Relaxed structures: Sr2YAgSe4

One point defect at a time was put into Sr2YAgSe4: Y vacancy; Y-on-Ag antisite; Se interstitial. The perfect cell has 32 atoms. Its lattice was held, and the atoms relaxed.

Sr2YAgSe4 (P2/m), relaxed in r2SCAN:
{"group": "P2/m", "cell": {"a": 7.333, "b": 4.276, "c": 7.411, "beta": 109.8}, "sites": [["Ag", "1a", 0, 0, 0], ["Se", "2m", 0.2319, 0, 0.7354], ["Se", "2n", 0.2279, 0.5, 0.2503], ["Sr", "1e", 0.5, 0.5, 0], ["Sr", "1g", 0.5, 0, 0.5], ["Y", "1f", 0, 0.5, 0.5]]}

A neutral Y vacancy in Sr2YAgSe4 (P2/m), 32-atom cell, spin-polarized, relaxed in r2SCAN:
{"group": "C2/m", "cell": {"a": 16.957, "b": 8.552, "c": 12.063, "beta": 90.64}, "sites": [["Ag", "8j", 0.1234, 0.2401, 0.2652], ["Se", "4i", 0.0093, 0.5, 0.2565], ["Se", "4i", 0.0164, 0, 0.252], ["Se", "4i", 0.2418, 0.5, 0.2402], ["Se", "4i", 0.243, 0, 0.2356], ["Se", "8j", 0.1218, 0.2695, 0.496], ["Se", "8j", 0.1341, 0.2509, 0.9963], ["Sr", "2a", 0, 0, 0], ["Sr", "2b", 0, 0.5, 0], ["Sr", "4i", 0.2393, 0, 0.494], ["Sr", "8j", 0.1206, 0.2457, 0.7421], ["Y", "2d", 0, 0.5, 0.5], ["Y", "4i", 0.2497, 0.5, 0.0023]]}

A neutral Y vacancy in Sr2YAgSe4 (P2/m), 32-atom cell, spin-polarized, relaxed in PBEsol (doubtful):
{"group": "C2/m", "cell": {"a": 16.644, "b": 8.438, "c": 11.947, "beta": 90.81}, "sites": [["Ag", "8j", 0.1241, 0.2438, 0.2664], ["Se", "4i", 0.0123, 0.5, 0.2563], ["Se", "4i", 0.0193, 0, 0.2536], ["Se", "4i", 0.2378, 0.5, 0.2408], ["Se", "4i", 0.2413, 0, 0.2353], ["Se", "8j", 0.1209, 0.2667, 0.4967], ["Se", "8j", 0.134, 0.2505, 0.9954], ["Sr", "2a", 0, 0, 0], ["Sr", "2b", 0, 0.5, 0], ["Sr", "4i", 0.2404, 0, 0.4929], ["Sr", "8j", 0.1204, 0.2446, 0.742], ["Y", "2d", 0, 0.5, 0.5], ["Y", "4i", 0.2496, 0.5, 0.0021]]}

A neutral Y-on-Ag antisite in Sr2YAgSe4 (P2/m), 32-atom cell, relaxed in r2SCAN:
{"group": "C2/m", "cell": {"a": 16.957, "b": 8.552, "c": 12.063, "beta": 90.64}, "sites": [["Ag", "2b", 0, 0.5, 0], ["Ag", "4i", 0.25, 0.5, 0.4994], ["Se", "4i", 0.0033, 0, 0.7577], ["Se", "4i", 0.0046, 0.5, 0.7556], ["Se", "4i", 0.2387, 0, 0.7493], ["Se", "4i", 0.2391, 0.5, 0.7494], ["Se", "8j", 0.1189, 0.2418, 0.9941], ["Se", "8j", 0.1303, 0.2498, 0.5135], ["Sr", "2c", 0, 0, 0.5], ["Sr", "2d", 0, 0.5, 0.5], ["Sr", "4i", 0.2448, 0.5, 0.0002], ["Sr", "8j", 0.1303, 0.2514, 0.2582], ["Y", "2a", 0, 0, 0], ["Y", "8j", 0.1227, 0.251, 0.7495]]}

A neutral Y-on-Ag antisite in Sr2YAgSe4 (P2/m), 32-atom cell, relaxed in PBEsol:
{"group": "C2/m", "cell": {"a": 16.644, "b": 8.438, "c": 11.947, "beta": 90.81}, "sites": [["Ag", "2b", 0, 0.5, 0], ["Ag", "4i", 0.2497, 0, 0.502], ["Se", "4i", 0.002, 0, 0.7575], ["Se", "4i", 0.0031, 0.5, 0.7563], ["Se", "4i", 0.2375, 0, 0.7493], ["Se", "4i", 0.2381, 0.5, 0.7491], ["Se", "8j", 0.1181, 0.2441, 0.9951], ["Se", "8j", 0.1327, 0.2501, 0.5146], ["Sr", "2c", 0, 0, 0.5], ["Sr", "2d", 0, 0.5, 0.5], ["Sr", "4i", 0.2453, 0.5, 0.0001], ["Sr", "8j", 0.1317, 0.2512, 0.2593], ["Y", "2a", 0, 0, 0], ["Y", "8j", 0.1214, 0.2509, 0.7512]]}

A neutral Se interstitial in Sr2YAgSe4 (P2/m), 32-atom cell, relaxed in r2SCAN:
33
Lattice="0 -8.5517 0 4.8001 -4.2759 6.9887 -9.8662 0 6.9403" pbc="T T T"
Se 0.982 -6.414 1.715
Se -2.32 -8.533 1.965
Se -2.32 -4.295 1.965
Se 0.904 -2.138 2.189
Y -1.341 -6.414 3.648
Y -1.419 -2.138 3.771
Se -0.1 -8.509 5.236
Se -3.702 -6.414 5.166
Se -0.1 -4.319 5.236
Se -3.808 -2.138 5.221
Sr -6.392 -6.414 6.691
Ag -2.562 -8.56 6.822
Ag -2.562 -4.267 6.822
Sr -6.718 -2.138 6.76
Sr 1.539 -6.414 6.941
Sr 1.275 -10.69 7.001
Se -5.064 -8.596 8.45
Se -5.064 -4.232 8.45
Se -1.471 -10.69 8.527
Se -1.376 -6.414 8.479
Y -3.767 -6.414 9.904
Y -3.847 -10.69 10.035
Sr -7.528 -8.542 10.3
Sr -0.174 -8.547 10.332
Sr -7.528 -4.286 10.3
Sr -0.174 -4.28 10.332
Se -6.08 -6.414 11.495
Se -2.83 -8.574 11.721
Se -2.83 -4.254 11.721
Se -6.189 -10.69 11.929
Ag -4.865 -12.286 13.661
Ag -4.865 -9.094 13.661
Se -5.133 -6.414 13.822

A neutral Se interstitial in Sr2YAgSe4 (P2/m), 32-atom cell, relaxed in PBEsol:
33
Lattice="0 -8.4375 0 4.7012 -4.2188 6.8671 -9.762 0 6.8875" pbc="T T T"
Se 0.876 -6.328 1.672
Se -2.269 -8.436 2.031
Se -2.269 -4.221 2.031
Se 0.803 -2.109 2.216
Y -1.357 -6.328 3.708
Y -1.438 -2.109 3.855
Se -0.072 -8.394 5.232
Se -3.708 -6.328 5.173
Se -0.072 -4.262 5.232
Se -3.835 -2.109 5.24
Ag -2.507 -8.455 6.611
Sr -6.409 -6.328 6.615
Ag -2.507 -4.201 6.611
Sr -6.733 -2.109 6.706
Se 4.612 -6.328 6.784
Sr 1.528 -6.328 6.88
Sr 1.325 -10.547 6.953
Se -5.069 -8.489 8.308
Se -1.382 -6.328 8.315
Se -5.069 -4.168 8.308
Se -1.495 -10.547 8.37
Y -3.768 -6.328 9.689
Y -3.86 -10.547 9.867
Sr -7.485 -8.415 10.173
Sr -0.231 -8.43 10.184
Sr -7.485 -4.241 10.173
Sr -0.231 -4.226 10.184
Se -6.003 -6.328 11.325
Se -2.871 -8.441 11.53
Se -2.871 -4.215 11.53
Se -6.155 -10.547 11.782
Ag -4.764 -12.132 13.426
Ag -4.764 -8.961 13.426
